Relaxed structures: Sb2SeTe2

In a sheet of Sb2SeTe2, every Sb atom was replaced by Sc, Ga or Bi. Each began in the structure of Sb2SeTe2, and the atoms and the in-plane lattice relaxed within its symmetry.

A sheet of Sc2SeTe2, relaxed in PBEsol (VASP):
5
Lattice="4.0035 0 0 -2.0017 3.4671 0 0 0 20.2493" pbc="T T F"
Te 0 2.311 6.781
Sc 2.002 1.156 8.363
Te 0 0 10.271
Sc 0 2.311 12.214
Se 2.002 1.156 13.434

A sheet of Ga2SeTe2, unstable to distortion according to a learned potential, relaxed in PBEsol (VASP):
5
Lattice="3.8405 0 0 -1.9202 3.3259 0 0 0 19.9476" pbc="T T F"
Te 0 2.217 6.682
Ga 1.92 1.109 8.213
Te 0 0 10.066
Ga 0 2.217 12.068
Se 1.92 1.109 13.262

A sheet of Bi2SeTe2, relaxed in PBEsol (VASP):
5
Lattice="4.2721 0 0 -2.136 3.6997 0 0 0 20.9371" pbc="T T F"
Te 0 2.466 6.789
Bi 2.136 1.233 8.552
Te 0 0 10.622
Bi 0 2.466 12.702
Se 2.136 1.233 14.16

A sheet of Ga2SeTe2, held on the lattice of Sb2SeTe2, relaxed in PBEsol (VASP):
5
Lattice="4.1561 0 0 -2.078 3.5993 0 0 0 20.2518" pbc="T T F"
Te 0 2.4 7.078
Ga 2.078 1.2 8.417
Te 0 0 10.262
Ga 0 2.4 12.111
Se 2.078 1.2 13.19
